Relaxed structures: BaPd4Bi2

In BaPd4Bi2, one Bi atom in 8 was replaced by Cd, In or Sb. All runs used one cell of 28 atoms, in which the atoms and the lattice relaxed.

BaPd4Bi2 (P42/mnm), relaxed in r2SCAN:
{"group": "P4_2/mnm", "cell": {"a": 8.654, "c": 4.19}, "sites": [["Ba", "2a", 0, 0, 0], ["Bi", "4f", 0.2223, 0.7777, 0.5], ["Pd", "8i", 0.0836, 0.3582, 0.5]]}

BaPd4Bi2 (P42/mnm), relaxed in PBEsol:
{"group": "P4_2/mnm", "cell": {"a": 8.459, "c": 4.221}, "sites": [["Ba", "2a", 0, 0, 0], ["Bi", "4f", 0.22, 0.78, 0.5], ["Pd", "8i", 0.0872, 0.3592, 0.5]]}

BaPd4Bi2 (P42/mnm), relaxed in HSE06:
{"group": "P4_2/mnm", "cell": {"a": 8.604, "c": 4.196}, "sites": [["Ba", "2a", 0, 0, 0], ["Bi", "4f", 0.2223, 0.7777, 0.5], ["Pd", "8i", 0.0858, 0.3555, 0.5]]}

Cd substituting for Bi in BaPd4Bi2 (P42/mnm), 1 in 8, relaxed in r2SCAN:
{"group": "Amm2", "cell": {"a": 8.463, "b": 12.147, "c": 12.058}, "sites": [["Ba", "2a", 0, 0, 0.9998], ["Ba", "2b", 0.5, 0, 0.9947], ["Ba", "4c", 0.2455, 0, 0.4914], ["Bi", "2a", 0, 0, 0.7185], ["Bi", "2b", 0.5, 0, 0.2738], ["Bi", "2b", 0.5, 0, 0.7152], ["Bi", "8f", 0.2489, 0.2214, 0.0027], ["Cd", "2a", 0, 0, 0.2664], ["Pd", "4d", 0, 0.2147, 0.3657], ["Pd", "4d", 0, 0.2233, 0.6397], ["Pd", "4e", 0.5, 0.2213, 0.6372], ["Pd", "4e", 0.5, 0.2237, 0.3665], ["Pd", "8f", 0.2497, 0.1384, 0.2261], ["Pd", "8f", 0.2498, 0.1351, 0.7789]]}

Cd substituting for Bi in BaPd4Bi2 (P42/mnm), 1 in 8, relaxed in PBEsol:
{"group": "Amm2", "cell": {"a": 8.505, "b": 11.9, "c": 11.795}, "sites": [["Ba", "2a", 0, 0, 0.9994], ["Ba", "2b", 0.5, 0, 0.9939], ["Ba", "4c", 0.2442, 0, 0.4906], ["Bi", "2a", 0, 0, 0.716], ["Bi", "2b", 0.5, 0, 0.2756], ["Bi", "2b", 0.5, 0, 0.7117], ["Bi", "8f", 0.2491, 0.2193, 0.0029], ["Cd", "2a", 0, 0, 0.2672], ["Pd", "4d", 0, 0.217, 0.3673], ["Pd", "4d", 0, 0.2256, 0.6389], ["Pd", "4e", 0.5, 0.2239, 0.6365], ["Pd", "4e", 0.5, 0.2255, 0.3676], ["Pd", "8f", 0.2498, 0.1373, 0.2287], ["Pd", "8f", 0.25, 0.1337, 0.777]]}

Cd substituting for Bi in BaPd4Bi2 (P42/mnm), 1 in 8, relaxed in HSE06:
{"group": "Amm2", "cell": {"a": 8.451, "b": 12.126, "c": 12.023}, "sites": [["Ba", "2a", 0, 0, 0.9985], ["Ba", "2b", 0.5, 0, 0.994], ["Ba", "4c", 0.2474, 0, 0.4914], ["Bi", "2a", 0, 0, 0.7176], ["Bi", "2b", 0.5, 0, 0.2722], ["Bi", "2b", 0.5, 0, 0.7159], ["Bi", "8f", 0.2492, 0.2217, 0.0034], ["Cd", "2a", 0, 0, 0.2655], ["Pd", "4d", 0, 0.2169, 0.3676], ["Pd", "4d", 0, 0.2219, 0.6369], ["Pd", "4e", 0.5, 0.2198, 0.6357], ["Pd", "4e", 0.5, 0.2233, 0.3694], ["Pd", "8f", 0.249, 0.1324, 0.7795], ["Pd", "8f", 0.2513, 0.1379, 0.2257]]}

In substituting for Bi in BaPd4Bi2 (P42/mnm), 1 in 8, relaxed in r2SCAN:
{"group": "Amm2", "cell": {"a": 8.445, "b": 12.118, "c": 12.139}, "sites": [["Ba", "2a", 0, 0, 0.9971], ["Ba", "2b", 0.5, 0, 0.9978], ["Ba", "4c", 0.2498, 0, 0.4962], ["Bi", "2a", 0, 0, 0.719], ["Bi", "2b", 0.5, 0, 0.276], ["Bi", "2b", 0.5, 0, 0.7203], ["Bi", "8f", 0.2489, 0.2218, 0.0015], ["In", "2a", 0, 0, 0.2693], ["Pd", "4d", 0, 0.2108, 0.3649], ["Pd", "4d", 0, 0.2233, 0.6391], ["Pd", "4e", 0.5, 0.2222, 0.6372], ["Pd", "4e", 0.5, 0.2233, 0.365], ["Pd", "8f", 0.247, 0.1346, 0.224], ["Pd", "8f", 0.2493, 0.1377, 0.7785]]}

In substituting for Bi in BaPd4Bi2 (P42/mnm), 1 in 8, relaxed in PBEsol:
{"group": "Amm2", "cell": {"a": 8.489, "b": 11.867, "c": 11.876}, "sites": [["Ba", "2a", 0, 0, 0.9959], ["Ba", "2b", 0.5, 0, 0.9967], ["Ba", "4c", 0.2489, 0, 0.4949], ["Bi", "2a", 0, 0, 0.7155], ["Bi", "2b", 0.5, 0, 0.2771], ["Bi", "2b", 0.5, 0, 0.7165], ["Bi", "8f", 0.2491, 0.2196, 0.002], ["In", "2a", 0, 0, 0.2696], ["Pd", "4d", 0, 0.2143, 0.3665], ["Pd", "4d", 0, 0.2257, 0.6383], ["Pd", "4e", 0.5, 0.2247, 0.6366], ["Pd", "4e", 0.5, 0.2252, 0.3665], ["Pd", "8f", 0.2477, 0.1345, 0.227], ["Pd", "8f", 0.2494, 0.1355, 0.7768]]}

In substituting for Bi in BaPd4Bi2 (P42/mnm), 1 in 8, relaxed in HSE06:
{"group": "Amm2", "cell": {"a": 8.461, "b": 12.065, "c": 12.075}, "sites": [["Ba", "2a", 0, 0, 0.9957], ["Ba", "2b", 0.5, 0, 0.9965], ["Ba", "4c", 0.2518, 0, 0.4954], ["Bi", "2a", 0, 0, 0.7172], ["Bi", "2b", 0.5, 0, 0.2739], ["Bi", "2b", 0.5, 0, 0.7201], ["Bi", "8f", 0.2492, 0.2218, 0.0023], ["In", "2a", 0, 0, 0.268], ["Pd", "4d", 0, 0.2123, 0.3675], ["Pd", "4d", 0, 0.2222, 0.6362], ["Pd", "4e", 0.5, 0.2213, 0.6356], ["Pd", "4e", 0.5, 0.2237, 0.3681], ["Pd", "8f", 0.2476, 0.1339, 0.2245], ["Pd", "8f", 0.2484, 0.1342, 0.779]]}

Sb substituting for Bi in BaPd4Bi2 (P42/mnm), 1 in 8, relaxed in r2SCAN:
{"group": "Amm2", "cell": {"a": 8.352, "b": 12.186, "c": 12.237}, "sites": [["Ba", "2a", 0, 0, 0.0027], ["Ba", "2b", 0.5, 0, 0.0003], ["Ba", "4c", 0.248, 0, 0.4998], ["Bi", "2a", 0, 0, 0.7245], ["Bi", "2b", 0.5, 0, 0.2782], ["Bi", "2b", 0.5, 0, 0.7228], ["Bi", "8f", 0.25, 0.2223, 0.9994], ["Pd", "4d", 0, 0.2136, 0.3632], ["Pd", "4d", 0, 0.221, 0.6372], ["Pd", "4e", 0.5, 0.2192, 0.3623], ["Pd", "4e", 0.5, 0.2241, 0.6381], ["Pd", "8f", 0.2432, 0.1314, 0.2203], ["Pd", "8f", 0.25, 0.1404, 0.7783], ["Sb", "2a", 0, 0, 0.2783]]}

Sb substituting for Bi in BaPd4Bi2 (P42/mnm), 1 in 8, relaxed in PBEsol:
{"group": "Amm2", "cell": {"a": 8.408, "b": 11.923, "c": 11.968}, "sites": [["Ba", "2a", 0, 0, 0.0024], ["Ba", "2b", 0.5, 0, 0.9998], ["Ba", "4c", 0.2476, 0, 0.4992], ["Bi", "2a", 0, 0, 0.7219], ["Bi", "2b", 0.5, 0, 0.2798], ["Bi", "2b", 0.5, 0, 0.7198], ["Bi", "8f", 0.2499, 0.22, 0.9997], ["Pd", "4d", 0, 0.216, 0.3646], ["Pd", "4d", 0, 0.2231, 0.6362], ["Pd", "4e", 0.5, 0.2216, 0.3638], ["Pd", "4e", 0.5, 0.2258, 0.6368], ["Pd", "8f", 0.2438, 0.1311, 0.2227], ["Pd", "8f", 0.2501, 0.1384, 0.7764], ["Sb", "2a", 0, 0, 0.2797]]}

Sb substituting for Bi in BaPd4Bi2 (P42/mnm), 1 in 8, relaxed in HSE06:
{"group": "Amm2", "cell": {"a": 8.352, "b": 12.133, "c": 12.177}, "sites": [["Ba", "2a", 0, 0, 0.0019], ["Ba", "2b", 0.5, 0, 0.9998], ["Ba", "4c", 0.2479, 0, 0.4988], ["Bi", "2a", 0, 0, 0.7236], ["Bi", "2b", 0.5, 0, 0.2771], ["Bi", "2b", 0.5, 0, 0.7221], ["Bi", "8f", 0.25, 0.2224, 0.9998], ["Pd", "4d", 0, 0.2132, 0.3659], ["Pd", "4d", 0, 0.2203, 0.635], ["Pd", "4e", 0.5, 0.219, 0.3648], ["Pd", "4e", 0.5, 0.2232, 0.6359], ["Pd", "8f", 0.2431, 0.1302, 0.2204], ["Pd", "8f", 0.25, 0.1369, 0.7793], ["Sb", "2a", 0, 0, 0.277]]}
